Relaxed structures: W3MoS2Se6

One point defect at a time was put into W3MoS2Se6: Se-on-S antisite (site 2 of 2); Mo interstitial. The perfect cell has 24 atoms. Its lattice was held, and the atoms relaxed.

W3MoS2Se6 (Cm), relaxed in rev-vdW-DF2 (VASP):
{"group": "Cm", "cell": {"a": 26.414, "b": 3.268, "c": 5.661, "beta": 102.37}, "sites": [["Mo", "2a", 0.3763, 0.5, 0.5438], ["S", "2a", 0.0621, 0.5, 0.2286], ["S", "2a", 0.0621, 0, 0.7287], ["Se", "2a", 0.1877, 0.5, 0.3543], ["Se", "2a", 0.1878, 0, 0.8543], ["Se", "2a", 0.3106, 0, 0.6437], ["Se", "2a", 0.3107, 0.5, 0.1444], ["Se", "2a", 0.442, 0.5, 0.2757], ["Se", "2a", 0.442, 0, 0.775], ["W", "2a", 0.1214, 0, 0.4547], ["W", "2a", 0.1215, 0.5, 0.9547], ["W", "2a", 0.3763, 0, 0.0421]]}

A neutral Se-on-S antisite (site 2 of 2) in W3MoS2Se6 (Cm), 24-atom cell, relaxed in rev-vdW-DF2 (VASP):
24
Lattice="0 6.536 0 1.1597 3.268 -5.5405 -12.0466 -1.634 -5.4128" pbc="T T T"
W -7.942 3.267 -9.38
W -7.946 6.536 -9.379
Se -9.795 1.637 -8.792
Se -9.795 4.898 -8.792
Se -6.483 4.903 -8.102
Se -6.482 8.169 -8.101
Mo -8.524 1.632 -6.597
Mo -8.524 4.903 -6.597
Se -10.379 0 -6.029
Se -10.374 3.268 -6.032
Se -3.772 1.634 -5.609
Se -3.803 4.902 -5.619
Se -7.06 3.267 -5.333
Se -7.057 6.536 -5.334
S -0.626 4.902 -4.952
Se -0.467 8.17 -4.918
W -2.32 3.285 -4.332
W -2.32 6.52 -4.332
Se -4.385 0.003 -2.845
Se -4.384 3.265 -2.845
S -1.206 3.268 -2.18
S -1.206 6.537 -2.181
W -2.898 1.634 -1.571
W -2.895 4.902 -1.59

A neutral Mo interstitial in W3MoS2Se6 (Cm), 24-atom cell, relaxed in rev-vdW-DF2 (VASP):
25
Lattice="0 6.536 0 1.1597 3.268 -5.5405 -12.0466 -1.634 -5.4128" pbc="T T T"
Se -9.637 1.645 -9.774
Se -9.634 4.892 -9.772
Mo -8.412 1.711 -7.533
Mo -8.41 4.825 -7.531
Se -3.483 6.537 -7.514
Se -3.48 3.267 -7.428
Se -10.223 0 -6.989
Se -10.323 3.269 -7.026
Se -6.889 6.536 -6.379
Se -6.861 3.267 -6.297
W -1.938 4.968 -6.264
W -1.936 8.104 -6.263
W -8.965 3.269 -4.908
W -8.934 0 -4.812
Se -4.033 1.701 -4.776
Se -4.033 4.835 -4.776
S -0.88 4.918 -4.067
Mo -5.762 6.536 -4.133
S -0.877 8.152 -4.065
Se -7.511 1.696 -3.503
Se -7.512 4.841 -3.503
W -2.586 6.535 -3.468
W -2.539 3.267 -3.382
S -1.363 3.267 -1.284
S -1.453 6.536 -1.322
